Relaxed structures: Ti3WCo2

In Ti3WCo2, a fraction x of the Ti atoms was replaced by Nb. Every composition used one cell of 12 atoms with 6 of these sites, and the atoms and the lattice relaxed.

Ti3WCo2 (P4/mmm), relaxed in PBEsol:
{"group": "P4/mmm", "cell": {"a": 3.028, "c": 8.939}, "sites": [["Co", "2h", 0.5, 0.5, 0.154], ["Ti", "1a", 0, 0, 0], ["Ti", "2g", 0, 0, 0.3231], ["W", "1d", 0.5, 0.5, 0.5]]}

Ti2NbWCo2 (I4/mmm), relaxed in PBEsol:
{"group": "I4/mmm", "cell": {"a": 4.347, "c": 17.864}, "sites": [["Co", "8g", 0, 0.5, 0.0765], ["Nb", "4e", 0, 0, 0.1615], ["Ti", "2a", 0, 0, 0], ["Ti", "2b", 0, 0, 0.5], ["Ti", "4e", 0, 0, 0.3389], ["W", "4d", 0, 0.5, 0.25]]}

TiNb2WCo2 (I4mm), relaxed in PBEsol:
{"group": "I4mm", "cell": {"a": 4.413, "c": 17.783}, "sites": [["Co", "4b", 0, 0.5, 0.0764], ["Co", "4b", 0, 0.5, 0.4231], ["Nb", "2a", 0, 0, 0.1623], ["Nb", "2a", 0, 0, 0.4984], ["Nb", "2a", 0, 0, 0.6625], ["Nb", "2a", 0, 0, 0.8387], ["Ti", "2a", 0, 0, 0.0002], ["Ti", "2a", 0, 0, 0.3371], ["W", "4b", 0, 0.5, 0.2509]]}

TiNb5W2Co4 (I4/mmm), spin-polarized, relaxed in PBEsol:
{"group": "I4/mmm", "cell": {"a": 4.441, "c": 17.79}, "sites": [["Co", "8g", 0, 0.5, 0.0764], ["Nb", "2a", 0, 0, 0], ["Nb", "4e", 0, 0, 0.1621], ["Nb", "4e", 0, 0, 0.3386], ["Ti", "2b", 0, 0, 0.5], ["W", "4d", 0, 0.5, 0.25]]}

Nb3WCo2 (P4/mmm), spin-polarized, relaxed in r2SCAN:
{"group": "P4/mmm", "cell": {"a": 3.167, "c": 9.256}, "sites": [["Co", "2h", 0.5, 0.5, 0.1632], ["Nb", "1a", 0, 0, 0], ["Nb", "2g", 0, 0, 0.3266], ["W", "1d", 0.5, 0.5, 0.5]]}

Nb3WCo2 (P4/mmm), spin-polarized, relaxed in PBEsol:
{"group": "P4/mmm", "cell": {"a": 3.165, "c": 8.868}, "sites": [["Co", "2h", 0.5, 0.5, 0.1539], ["Nb", "1a", 0, 0, 0], ["Nb", "2g", 0, 0, 0.3241], ["W", "1d", 0.5, 0.5, 0.5]]}
